Relaxed structures: MgPt2In

One point defect at a time was put into MgPt2In: Mg vacancy; Pt-on-Mg antisite. The perfect cell has 32 atoms. Its lattice was held, and the atoms relaxed.

MgPt2In (I4/mmm), relaxed in PBEsol (our DFT code):
{"group": "I4/mmm", "cell": {"a": 4.155, "c": 7.54}, "sites": [["In", "2b", 0, 0, 0.5], ["Mg", "2a", 0, 0, 0], ["Pt", "4d", 0, 0.5, 0.25]]}

MgPt2In (I4/mmm), relaxed in r2SCAN+SOC (our DFT code):
{"group": "I4/mmm", "cell": {"a": 4.178, "c": 7.539}, "sites": [["In", "2b", 0, 0, 0.5], ["Mg", "2a", 0, 0, 0], ["Pt", "4d", 0, 0.5, 0.25]]}

MgPt2In (I4/mmm), relaxed in rev-vdW-DF2 (CP2K):
{"group": "I4/mmm", "cell": {"a": 4.212, "c": 7.614}, "sites": [["In", "2b", 0, 0, 0.5], ["Mg", "2a", 0, 0, 0], ["Pt", "4d", 0, 0.5, 0.25]]}

A neutral Mg vacancy in MgPt2In (I4/mmm), 32-atom cell, relaxed in r2SCAN (our DFT code):
{"group": "I4/mmm", "cell": {"a": 8.377, "c": 15.037}, "sites": [["In", "4d", 0, 0.5, 0.25], ["In", "4e", 0, 0, 0.2514], ["In", "8h", 0.2363, 0.2363, 0], ["Mg", "2b", 0, 0, 0.5], ["Mg", "4c", 0, 0.5, 0], ["Mg", "8f", 0.25, 0.25, 0.25], ["Pt", "16n", 0, 0.2492, 0.3777], ["Pt", "16n", 0, 0.2505, 0.1284]]}

A neutral Mg vacancy in MgPt2In (I4/mmm), 32-atom cell, relaxed in PBEsol (our DFT code):
{"group": "I4/mmm", "cell": {"a": 8.31, "c": 15.079}, "sites": [["In", "4d", 0, 0.5, 0.25], ["In", "4e", 0, 0, 0.2518], ["In", "8h", 0.2362, 0.2362, 0], ["Mg", "2b", 0, 0, 0.5], ["Mg", "4c", 0, 0.5, 0], ["Mg", "8f", 0.25, 0.25, 0.25], ["Pt", "16n", 0, 0.2495, 0.3777], ["Pt", "16n", 0, 0.2499, 0.1283]]}

A neutral Mg vacancy in MgPt2In (I4/mmm), 32-atom cell, relaxed in r2SCAN+SOC (our DFT code):
{"group": "I4/mmm", "cell": {"a": 8.356, "c": 15.077}, "sites": [["In", "4d", 0, 0.5, 0.25], ["In", "4e", 0, 0, 0.2515], ["In", "8h", 0.2361, 0.2361, 0], ["Mg", "2b", 0, 0, 0.5], ["Mg", "4c", 0, 0.5, 0], ["Mg", "8f", 0.25, 0.25, 0.25], ["Pt", "16n", 0, 0.2493, 0.3777], ["Pt", "16n", 0, 0.2503, 0.1284]]}

A neutral Pt-on-Mg antisite in MgPt2In (I4/mmm), 32-atom cell, relaxed in r2SCAN (our DFT code):
{"group": "I4/mmm", "cell": {"a": 8.377, "c": 15.037}, "sites": [["In", "4d", 0, 0.5, 0.25], ["In", "4e", 0, 0, 0.2535], ["In", "8h", 0.2429, 0.2429, 0], ["Mg", "2b", 0, 0, 0.5], ["Mg", "4c", 0, 0.5, 0], ["Mg", "8f", 0.25, 0.25, 0.25], ["Pt", "2a", 0, 0, 0], ["Pt", "16n", 0, 0.2494, 0.1291], ["Pt", "16n", 0, 0.2498, 0.3776]]}

A neutral Pt-on-Mg antisite in MgPt2In (I4/mmm), 32-atom cell, relaxed in PBEsol (our DFT code):
{"group": "I4/mmm", "cell": {"a": 8.31, "c": 15.079}, "sites": [["In", "4d", 0, 0.5, 0.25], ["In", "4e", 0, 0, 0.2534], ["In", "8h", 0.2435, 0.2435, 0], ["Mg", "2b", 0, 0, 0.5], ["Mg", "4c", 0, 0.5, 0], ["Mg", "8f", 0.25, 0.25, 0.25], ["Pt", "2a", 0, 0, 0], ["Pt", "16n", 0, 0.2489, 0.1286], ["Pt", "16n", 0, 0.25, 0.3773]]}

A neutral Pt-on-Mg antisite in MgPt2In (I4/mmm), 32-atom cell, relaxed in r2SCAN+SOC (our DFT code):
{"group": "I4/mmm", "cell": {"a": 8.356, "c": 15.077}, "sites": [["In", "4d", 0, 0.5, 0.25], ["In", "4e", 0, 0, 0.2535], ["In", "8h", 0.2434, 0.2434, 0], ["Mg", "2b", 0, 0, 0.5], ["Mg", "4c", 0, 0.5, 0], ["Mg", "8f", 0.25, 0.25, 0.25], ["Pt", "2a", 0, 0, 0], ["Pt", "16n", 0, 0.2492, 0.1288], ["Pt", "16n", 0, 0.2498, 0.3774]]}

A neutral Pt-on-Mg antisite in MgPt2In (I4/mmm), 32-atom cell, relaxed in rev-vdW-DF2 (CP2K):
{"group": "I4/mmm", "cell": {"a": 8.424, "c": 15.227}, "sites": [["In", "4d", 0, 0.5, 0.25], ["In", "4e", 0, 0, 0.2534], ["In", "8h", 0.2431, 0.2431, 0], ["Mg", "2b", 0, 0, 0.5], ["Mg", "4c", 0, 0.5, 0], ["Mg", "8f", 0.25, 0.25, 0.25], ["Pt", "2a", 0, 0, 0], ["Pt", "16n", 0, 0.2492, 0.1288], ["Pt", "16n", 0, 0.2499, 0.3775]]}
